Relaxed structures: PtAs

One point defect at a time was put into PtAs: As vacancy; Pt vacancy. The perfect cell has 36 atoms. Its lattice was held, and the atoms relaxed.

PtAs (P-3m1), relaxed in PBEsol:
{"group": "P-3m1", "cell": {"a": 3.844, "c": 5.987}, "sites": [["As", "2c", 0, 0, 0.2899], ["Pt", "2d", "1/3", "2/3", 0.1342]]}

A neutral As vacancy in PtAs (P-3m1), 36-atom cell, relaxed in r2SCAN:
{"group": "R3m", "cell": {"a": 11.539, "c": 18.165}, "sites": [["As", "3a", 0, 0, 0.097], ["As", "3a", 0, 0, 0.2401], ["As", "3a", 0, 0, 0.4227], ["As", "3a", 0, 0, 0.5657], ["As", "3a", 0, 0, 0.8311], ["As", "18c", 0.0035, 0.3262, 0.9011], ["As", "18c", 0.0105, 0.3403, 0.4282], ["Pt", "9b", 0.0896, 0.1791, 0.9395], ["Pt", "9b", 0.1046, 0.5523, 0.9543], ["Pt", "9b", 0.1095, 0.5547, 0.285], ["Pt", "9b", 0.1795, 0.0897, 0.723], ["Pt", "9b", 0.219, 0.438, 0.0417], ["Pt", "9b", 0.2214, 0.4429, 0.711]]}

A neutral As vacancy in PtAs (P-3m1), 36-atom cell, relaxed in PBEsol:
{"group": "R3m", "cell": {"a": 11.533, "c": 17.961}, "sites": [["As", "3a", 0, 0, 0.0963], ["As", "3a", 0, 0, 0.2415], ["As", "3a", 0, 0, 0.4212], ["As", "3a", 0, 0, 0.5664], ["As", "3a", 0, 0, 0.8314], ["As", "18c", 0.0042, 0.3261, 0.9022], ["As", "18c", 0.0114, 0.3405, 0.4272], ["Pt", "9b", 0.0893, 0.1785, 0.9408], ["Pt", "9b", 0.1027, 0.5513, 0.9556], ["Pt", "9b", 0.1091, 0.5546, 0.2853], ["Pt", "9b", 0.1785, 0.0892, 0.7219], ["Pt", "9b", 0.218, 0.436, 0.0403], ["Pt", "9b", 0.2212, 0.4424, 0.7107]]}

A neutral Pt vacancy in PtAs (P-3m1), 36-atom cell, relaxed in r2SCAN:
{"group": "R3m", "cell": {"a": 11.539, "c": 18.165}, "sites": [["As", "9b", 0.2115, 0.1058, 0.6854], ["As", "9b", 0.2203, 0.4405, 0.8725], ["As", "9b", 0.2206, 0.4412, 0.5415], ["As", "9b", 0.2212, 0.4425, 0.0127], ["As", "9b", 0.2218, 0.1109, 0.5458], ["As", "9b", 0.222, 0.444, 0.6793], ["Pt", "3a", 0, 0, 0.0655], ["Pt", "3a", 0, 0, 0.3964], ["Pt", "9b", 0.1088, 0.2176, 0.8218], ["Pt", "9b", 0.1091, 0.5546, 0.8236], ["Pt", "9b", 0.1094, 0.2188, 0.4891], ["Pt", "18c", 0.0015, 0.3342, 0.3984]]}

A neutral Pt vacancy in PtAs (P-3m1), 36-atom cell, relaxed in PBEsol:
{"group": "R3m", "cell": {"a": 11.533, "c": 17.961}, "sites": [["As", "9b", 0.2045, 0.1022, 0.0225], ["As", "9b", 0.2188, 0.4376, 0.204], ["As", "9b", 0.2199, 0.4398, 0.8742], ["As", "9b", 0.2211, 0.4422, 0.3463], ["As", "9b", 0.2218, 0.1109, 0.879], ["As", "9b", 0.2219, 0.4439, 0.0138], ["Pt", "3a", 0, 0, 0.3999], ["Pt", "3a", 0, 0, 0.7296], ["Pt", "9b", 0.1064, 0.2127, 0.1525], ["Pt", "9b", 0.1089, 0.2178, 0.8217], ["Pt", "9b", 0.1091, 0.5545, 0.1562], ["Pt", "18c", 0.0021, 0.3342, 0.7323]]}
